NaCuAl2O4 (P-6m2)

This crystal was derived from InCuGa2O4 (P-6m2; itself made from CuGaO2 by substitution) by replacing Ga by Al, then replacing In by Na.

How was it computed?
Structure relaxed by PBE in our DFT code. Relaxed separately: the machine-learned potential SevenNet-l3i5.

Computing times, on virtual CPUs of a shared Intel Xeon (Granite Rapids) server
Method | k-points | One run
PBE (our DFT code) | 15×15×3 | 38 s on 1 CPU
LAK (VASP) | 15×15×3 | not given
HSE06+D3(BJ)-ATM (our DFT code) | 8×8×2 | 2.4 min on 1 CPU
SevenNet-l3i5 | n/a | under 1 s on 1 CPU
One run is the wall time to compute the 8-atom cell from scratch, at fixed geometry with those k-points, plus any analysis of its bands, orbitals and charges, which differs between methods.

A machine-learned potential finds that this structure, once disturbed, distorts and gains at least 133 meV per atom. The density of states is a broadened average over interpolated bands, and can be 20% or more from the value at the Fermi level itself. The orbitals' densities at the program's own Fermi level add up to more than the PBE density of states. Two such values in three are over 10% too low, and some by half.

Where are the atoms?
The crystal is hexagonal, P-6m2 (No. 187), with a = 2.908 Å, c = 11.847 Å. Its sites are O 2h (1/3, 2/3, 0.1771), 2i (2/3, 1/3, 0.3416); Cu 1f (2/3, 1/3, 1/2); Al 2g (0, 0, 0.2604); Na 1c (1/3, 2/3, 0).

What does the calculation predict?
Property | PBE | SevenNet-l3i5
Formation energy (eV/atom) | −2.126 | −2.170
Volume per atom (Å³) | 10.84 | 10.81
Density of states at E_F (states/eV per atom) | 0.07 | n/a

It has no band gap in PBE.

What is known of its stability?
At 0 K, SevenNet-l3i5 finds it unstable, with imaginary vibration at the zone centre (down to 117i cm⁻¹).